Relaxed structures: ZrS2IBr

Sheets with different numbers of (001) layers were taken from layered ZrS2IBr, stacked as in the bulk. Indices refer to the conventional cell of the ordered crystal (P-1). Each sheet stands free in vacuum, and its atoms and in-plane lattice relaxed.

ZrS2IBr (P-1), relaxed in rev-vdW-DF2 (Quantum ESPRESSO):
{"group": "P-1", "cell": {"a": 6.95, "b": 6.996, "c": 7.317, "alpha": 71.02, "beta": 66.95, "gamma": 61.66}, "sites": [["Br", "2i", 0.0141, 0.8356, 0.736], ["I", "2i", 0.1832, 0.5768, 0.2351], ["S", "2i", 0.4068, 0.963, 0.8017], ["S", "2i", 0.4621, 0.2399, 0.6143], ["Zr", "2i", 0.2239, 0.1296, 0.5007]]}

ZrS2IBr (P-1), relaxed in r2SCAN+D3(BJ) (VASP):
{"group": "P-1", "cell": {"a": 6.953, "b": 7.012, "c": 7.336, "alpha": 71.05, "beta": 66.95, "gamma": 61.68}, "sites": [["Br", "2i", 0.0128, 0.8382, 0.7347], ["I", "2i", 0.1817, 0.5765, 0.2359], ["S", "2i", 0.4072, 0.9643, 0.7987], ["S", "2i", 0.4624, 0.2362, 0.6161], ["Zr", "2i", 0.2234, 0.1304, 0.5004]]}

A sheet of ZrS2IBr (P-1), 1 layer, relaxed in HSE06+D3 (VASP):
10
Lattice="6.9424 -0.0286 0 -3.3382 6.2046 0 0 0 17.0001" pbc="T T F"
S 1.484 5.756 6.527
I 0.487 2.364 6.737
Br -2.121 4.95 6.912
S 4.057 0.975 7.768
Zr 6.398 0.204 8.507
Zr 0.087 4.788 8.493
S 2.428 4.017 9.232
Br 1.664 0.07 10.088
I -0.944 2.657 10.263
S 1.663 5.441 10.474

A sheet of ZrS2IBr (P-1), 1 layer, relaxed in rev-vdW-DF2 (Quantum ESPRESSO):
10
Lattice="6.9354 -0.0245 0 -3.3313 6.17 0 0 0 17.0001" pbc="T T F"
S 1.484 5.721 6.503
I 0.529 2.335 6.728
Br -2.123 4.879 6.906
S 4.044 1.008 7.774
Zr 6.395 0.205 8.505
Zr 0.087 4.764 8.495
S 2.438 3.961 9.226
Br 1.669 0.115 10.094
I -0.983 2.659 10.272
S 1.667 5.418 10.497

A sheet of ZrS2IBr (P-1), 1 layer, relaxed in r2SCAN+D3(BJ) (VASP):
10
Lattice="6.9475 -0.0247 0 -3.3372 6.1934 0 0 0 17.0001" pbc="T T F"
S 1.484 5.749 6.514
I 0.517 2.344 6.726
Br -2.122 4.91 6.91
S 4.056 0.991 7.762
Zr 6.407 0.209 8.506
Zr 0.086 4.78 8.494
S 2.437 3.997 9.239
Br 1.667 0.103 10.09
I -0.972 2.669 10.274
S 1.671 5.432 10.486

A sheet of ZrS2IBr (P-1), 2 layers, relaxed in HSE06+D3 (VASP):
20
Lattice="6.9438 -0.022 0 -3.3331 6.1971 0 0 0 23.596" pbc="T T F"
S 1.498 5.755 6.389
I 0.5 2.371 6.603
Br -2.109 4.948 6.775
S 4.066 0.989 7.622
Zr 6.406 0.216 8.366
Zr 0.101 4.797 8.357
S 2.44 4.024 9.108
Br 1.672 0.096 9.934
I -0.939 2.665 10.117
S 1.677 5.461 10.335
S 4.362 4.55 13.261
I 3.367 1.171 13.479
Br 0.756 3.74 13.662
S 3.598 5.987 14.488
Zr 2.966 3.599 15.23
Zr -1.006 5.236 15.239
S 5.306 2.825 15.974
Br 1.204 5.086 16.821
I 1.928 1.465 16.993
S 4.54 4.256 17.207

A sheet of ZrS2IBr (P-1), 2 layers, relaxed in rev-vdW-DF2 (Quantum ESPRESSO):
20
Lattice="6.9411 -0.0142 0 -3.325 6.164 0 0 0 23.596" pbc="T T F"
S 1.487 5.726 6.468
I 0.525 2.349 6.697
Br -2.123 4.884 6.872
S 4.041 1.03 7.728
Zr 6.39 0.223 8.465
Zr 0.09 4.783 8.464
S 2.44 3.974 9.207
Br 1.661 0.159 10.035
I -0.997 2.677 10.229
S 1.674 5.448 10.467
S 4.373 4.523 13.129
I 3.429 1.143 13.367
Br 0.77 3.662 13.561
S 3.608 5.996 14.389
Zr 2.983 3.584 15.131
Zr -0.984 5.202 15.132
S 5.332 2.777 15.868
Br 1.229 5.1 16.724
I 1.906 1.471 16.899
S 4.561 4.244 17.128

A sheet of ZrS2IBr (P-1), 2 layers, relaxed in r2SCAN+D3(BJ) (VASP):
20
Lattice="6.9494 -0.0151 0 -3.3297 6.1837 0 0 0 23.596" pbc="T T F"
S 1.489 5.748 6.469
I 0.518 2.353 6.685
Br -2.121 4.907 6.866
S 4.052 1.01 7.704
Zr 6.4 0.224 8.456
Zr 0.09 4.792 8.452
S 2.439 4.007 9.212
Br 1.66 0.141 10.02
I -0.984 2.683 10.218
S 1.676 5.46 10.443
S 4.377 4.541 13.153
I 3.418 1.15 13.378
Br 0.773 3.691 13.576
S 3.615 5.994 14.384
Zr 2.983 3.593 15.14
Zr -0.986 5.224 15.144
S 5.331 2.807 15.892
Br 1.225 5.109 16.73
I 1.915 1.479 16.911
S 4.565 4.253 17.127
